Relaxed structures: PtB

In PtB, every B atom was replaced by C, Al, P or Ga. Each began in the structure of PtB, and the atoms and the lattice relaxed within its symmetry.

PtB (R-3m), relaxed in r2SCAN+rVV10 (VASP):
{"group": "R-3m", "cell": {"a": 3.067, "c": 17.027}, "sites": [["B", "6c", 0, 0, 0.3616], ["Pt", "6c", 0, 0, 0.2359]]}

PtB (R-3m), relaxed in rev-vdW-DF2 (VASP):
{"group": "R-3m", "cell": {"a": 3.074, "c": 17.071}, "sites": [["B", "6c", 0, 0, 0.3615], ["Pt", "6c", 0, 0, 0.2357]]}

PtB (R-3m), relaxed in LDA (GPAW):
{"group": "R-3m", "cell": {"a": 3.027, "c": 16.868}, "sites": [["B", "6c", 0, 0, 0.3616], ["Pt", "6c", 0, 0, 0.2355]]}

PtC (R-3m), relaxed in r2SCAN+rVV10 (VASP):
{"group": "R-3m", "cell": {"a": 3.42, "c": 14.267}, "sites": [["C", "6c", 0, 0, 0.3883], ["Pt", "6c", 0, 0, 0.2376]]}

PtC (R-3m), relaxed in rev-vdW-DF2 (VASP):
{"group": "R-3m", "cell": {"a": 3.426, "c": 14.312}, "sites": [["C", "6c", 0, 0, 0.3879], ["Pt", "6c", 0, 0, 0.2374]]}

PtAl (R-3m), unstable to distortion according to a learned potential, relaxed in r2SCAN+rVV10 (VASP):
{"group": "R-3m", "cell": {"a": 4.109, "c": 13.827}, "sites": [["Al", "6c", 0, 0, 0.3926], ["Pt", "6c", 0, 0, 0.215]]}

PtAl (R-3m), unstable to distortion according to a learned potential, relaxed in rev-vdW-DF2 (VASP):
{"group": "R-3m", "cell": {"a": 4.114, "c": 14.049}, "sites": [["Al", "6c", 0, 0, 0.3923], ["Pt", "6c", 0, 0, 0.216]]}

PtP (R-3m), relaxed in r2SCAN+rVV10 (VASP):
{"group": "R-3m", "cell": {"a": 3.92, "c": 14.738}, "sites": [["P", "6c", 0, 0, 0.3949], ["Pt", "6c", 0, 0, 0.2257]]}

PtP (R-3m), relaxed in rev-vdW-DF2 (VASP):
{"group": "R-3m", "cell": {"a": 3.924, "c": 14.925}, "sites": [["P", "6c", 0, 0, 0.3953], ["Pt", "6c", 0, 0, 0.2235]]}

PtGa (R-3m), unstable to distortion according to a learned potential, relaxed in r2SCAN+rVV10 (VASP):
{"group": "R-3m", "cell": {"a": 4.086, "c": 14.245}, "sites": [["Ga", "6c", 0, 0, 0.3914], ["Pt", "6c", 0, 0, 0.2158]]}

PtGa (R-3m), unstable to distortion according to a learned potential, relaxed in rev-vdW-DF2 (VASP):
{"group": "R-3m", "cell": {"a": 4.117, "c": 14.318}, "sites": [["Ga", "6c", 0, 0, 0.3921], ["Pt", "6c", 0, 0, 0.2155]]}

PtGa (R-3m), unstable to distortion according to a learned potential, relaxed in LDA (GPAW):
{"group": "R-3m", "cell": {"a": 4.068, "c": 13.933}, "sites": [["Ga", "6c", 0, 0, 0.3925], ["Pt", "6c", 0, 0, 0.2139]]}

PtC (R-3m), held on the lattice of PtB, relaxed in r2SCAN+rVV10 (VASP):
{"group": "R-3m", "cell": {"a": 3.067, "c": 17.027}, "sites": [["C", "6c", 0, 0, 0.3927], ["Pt", "6c", 0, 0, 0.2296]]}

PtC (R-3m), held on the lattice of PtB, relaxed in rev-vdW-DF2 (VASP):
{"group": "R-3m", "cell": {"a": 3.074, "c": 17.071}, "sites": [["C", "6c", 0, 0, 0.3911], ["Pt", "6c", 0, 0, 0.2299]]}
